Relaxed structures: TiWTe8

Films of TiWTe8 were cut with (100) or (110) faces. Each has the bulk's composition, and bare surfaces. The in-plane lattice was held at the bulk's, and all atoms relaxed.

TiWTe8 (P422), relaxed in PBEsol (GPAW):
{"group": "P422", "cell": {"a": 6.409, "c": 6.756}, "sites": [["Te", "8p", 0.1455, 0.3226, 0.2447], ["Ti", "1b", 0, 0, 0.5], ["W", "1a", 0, 0, 0]]}

The (100) surface of TiWTe8 (P422), 12.9 Å film, relaxed in PBEsol (GPAW):
20
Lattice="6.756 0 0 0 6.4094 0 0 0 23.5688" pbc="T T F"
Te 5.093 0.658 6.458
Te 1.663 5.751 6.458
Te 1.645 2.079 7.57
Te 5.111 4.33 7.57
W 0 0 8.61
Ti 3.378 0 8.6
Te 5.116 2.1 9.549
Te 1.64 4.31 9.549
Te 1.664 0.963 10.657
Te 5.092 5.446 10.657
Te 5.092 0.963 12.912
Te 1.664 5.446 12.912
Te 1.64 2.1 14.019
Te 5.116 4.31 14.019
W 0 0 14.959
Ti 3.378 0 14.969
Te 5.111 2.079 15.999
Te 1.645 4.33 15.999
Te 1.663 0.658 17.111
Te 5.093 5.751 17.111

The (110) surface of TiWTe8 (P422), 9.1 Å film, relaxed in PBEsol (GPAW):
20
Lattice="9.0643 0 0 0 6.756 0 0 0 21.7952" pbc="T T F"
Te 3.967 1.661 6.746
Te 5.097 5.095 6.746
Te 6.498 1.649 7.822
Te 2.566 5.107 7.822
W 4.532 0 8.928
Ti 4.532 3.378 8.923
Te 2.369 1.675 9.49
Te 6.696 5.081 9.49
Te 8.198 1.659 10.722
Te 0.866 5.097 10.722
Te 5.398 1.659 11.073
Te 3.666 5.097 11.073
Te 2.163 1.675 12.306
Te 6.901 5.081 12.306
W 0 0 12.867
Ti 0 3.378 12.872
Te 7.098 1.649 13.973
Te 1.966 5.107 13.973
Te 0.565 1.661 15.05
Te 8.499 5.095 15.05
